Trigonal Ga4AlPSb4 from first principles

Ga4AlPSb4 was built from Ga4AlAsSb4 (R3m; itself made from GaSb by substitution) by replacing As by P.

We optimised the atoms and lattice with plane-wave r2SCAN in our DFT code, keeping the symmetry. For comparison we relaxed it with PBEsol (our DFT code), the machine-learned potential SevenNet-0 and AM05 (VASP).

Computing times, on virtual CPUs of a shared AMD EPYC server
Method | k-points | One run
r2SCAN (our DFT code) | 8×8×8 | 3.1 min on 1 CPU
PBEsol (our DFT code) | 8×8×8 | 1.9 min on 1 CPU
AM05 (VASP) | 8×8×8 | not given
OFR2 (VASP) | 8×8×8 | not given
TPSS (VASP) | 8×8×8 | not given
HSE06 (our DFT code) | 8×8×8 | 76 s on 16 CPUs
HISS (our DFT code) | 8×8×8 | 76 s on 16 CPUs
SevenNet-0 | n/a | under 1 s on 1 CPU
One run is the wall time to compute the 10-atom cell from scratch, at fixed geometry with those k-points, plus any analysis of its bands, orbitals and charges, which differs between methods.

The formation energy's elemental references include orthorhombic P. The density of states is a broadened average over interpolated bands, and can be 20% or more from the value at the Fermi level itself.

The crystal is trigonal (R3m). Its primitive cell in extended XYZ format, in Å:
10
Lattice="2.1269 3.6838 0 -2.1269 3.6838 0 0 -2.4559 17.3733" pbc="T T T"
Al 0 2.456 13.793
Ga 0 0 0.023
Ga 0 0 10.192
Ga 0 4.912 7.168
Ga 0 2.456 3.594
P 0 4.912 9.531
Sb 0 2.456 16.466
Sb 0 0 12.855
Sb 0 2.456 6.236
Sb 0 0 2.668

Property | r2SCAN | PBEsol | SevenNet-0 | AM05
Formation energy (eV/atom) | −0.244 | −0.129 | −0.167 | −0.129
Volume per atom (Å³) | 27.22 | 26.94 | 28.19 | 27.15
Bulk modulus (GPa) | n/a | n/a | 44 | n/a
Density of states at E_F (states/eV per atom) | 0.03 | 0.04 | n/a | 0.04
Highest phonon at Γ (cm⁻¹) | 348 | 339 | 320 | n/a

It has no band gap in r2SCAN, and the states at the Fermi level are mainly Sb p and Ga p. It has none in HSE06 either.

At 0 K, r2SCAN finds no imaginary vibration at the zone centre.